Relaxed structures: Ti3Ru2Ir

In Ti3Ru2Ir, every Ir atom was replaced by Zn or Au. Each began in the structure of Ti3Ru2Ir, and the atoms and the lattice relaxed within its symmetry.

Ti3Ru2Ir (P4/mmm), relaxed in N12 (VASP):
{"group": "P4/mmm", "cell": {"a": 3.069, "c": 9.105}, "sites": [["Ir", "1d", 0.5, 0.5, 0.5], ["Ru", "2h", 0.5, 0.5, 0.1667], ["Ti", "1a", 0, 0, 0], ["Ti", "2g", 0, 0, 0.3294]]}

Ti3Ru2Ir (P4/mmm), relaxed in r2SCAN+SOC (our DFT code):
{"group": "P4/mmm", "cell": {"a": 3.087, "c": 9.16}, "sites": [["Ir", "1d", 0.5, 0.5, 0.5], ["Ru", "2h", 0.5, 0.5, 0.1669], ["Ti", "1a", 0, 0, 0], ["Ti", "2g", 0, 0, 0.3293]]}

Ti3Ru2Ir (P4/mmm), relaxed in HSE06 (our DFT code):
{"group": "P4/mmm", "cell": {"a": 3.075, "c": 9.125}, "sites": [["Ir", "1d", 0.5, 0.5, 0.5], ["Ru", "2h", 0.5, 0.5, 0.1674], ["Ti", "1a", 0, 0, 0], ["Ti", "2g", 0, 0, 0.3292]]}

Ti3Ru2Zn (P4/mmm), relaxed in PBEsol (our DFT code):
{"group": "P4/mmm", "cell": {"a": 3.067, "c": 9.172}, "sites": [["Ru", "2h", 0.5, 0.5, 0.1668], ["Ti", "1a", 0, 0, 0], ["Ti", "2g", 0, 0, 0.3271], ["Zn", "1d", 0.5, 0.5, 0.5]]}

Ti3Ru2Zn (P4/mmm), relaxed in N12 (VASP):
{"group": "P4/mmm", "cell": {"a": 3.072, "c": 9.183}, "sites": [["Ru", "2h", 0.5, 0.5, 0.1667], ["Ti", "1a", 0, 0, 0], ["Ti", "2g", 0, 0, 0.3264], ["Zn", "1d", 0.5, 0.5, 0.5]]}

Ti3Ru2Zn (P4/mmm), relaxed in r2SCAN+SOC (our DFT code):
{"group": "P4/mmm", "cell": {"a": 3.087, "c": 9.237}, "sites": [["Ru", "2h", 0.5, 0.5, 0.1669], ["Ti", "1a", 0, 0, 0], ["Ti", "2g", 0, 0, 0.3272], ["Zn", "1d", 0.5, 0.5, 0.5]]}

Ti3Ru2Zn (P4/mmm), relaxed in HSE06 (our DFT code):
{"group": "P4/mmm", "cell": {"a": 3.073, "c": 9.261}, "sites": [["Ru", "2h", 0.5, 0.5, 0.1658], ["Ti", "1a", 0, 0, 0], ["Ti", "2g", 0, 0, 0.3261], ["Zn", "1d", 0.5, 0.5, 0.5]]}

Ti3Ru2Au (P4/mmm), relaxed in PBEsol (our DFT code):
{"group": "P4/mmm", "cell": {"a": 3.021, "c": 9.863}, "sites": [["Au", "1d", 0.5, 0.5, 0.5], ["Ru", "2h", 0.5, 0.5, 0.1565], ["Ti", "1a", 0, 0, 0], ["Ti", "2g", 0, 0, 0.3107]]}

Ti3Ru2Au (P4/mmm), relaxed in N12 (VASP):
{"group": "P4/mmm", "cell": {"a": 3.013, "c": 9.974}, "sites": [["Au", "1d", 0.5, 0.5, 0.5], ["Ru", "2h", 0.5, 0.5, 0.1551], ["Ti", "1a", 0, 0, 0], ["Ti", "2g", 0, 0, 0.3085]]}

Ti3Ru2Au (P4/mmm), relaxed in r2SCAN+SOC (our DFT code):
{"group": "P4/mmm", "cell": {"a": 3.054, "c": 9.832}, "sites": [["Au", "1d", 0.5, 0.5, 0.5], ["Ru", "2h", 0.5, 0.5, 0.1578], ["Ti", "1a", 0, 0, 0], ["Ti", "2g", 0, 0, 0.3126]]}

Ti3Ru2Au (P4/mmm), relaxed in HSE06 (our DFT code):
{"group": "P4/mmm", "cell": {"a": 3.045, "c": 9.841}, "sites": [["Au", "1d", 0.5, 0.5, 0.5], ["Ru", "2h", 0.5, 0.5, 0.1573], ["Ti", "1a", 0, 0, 0], ["Ti", "2g", 0, 0, 0.3111]]}
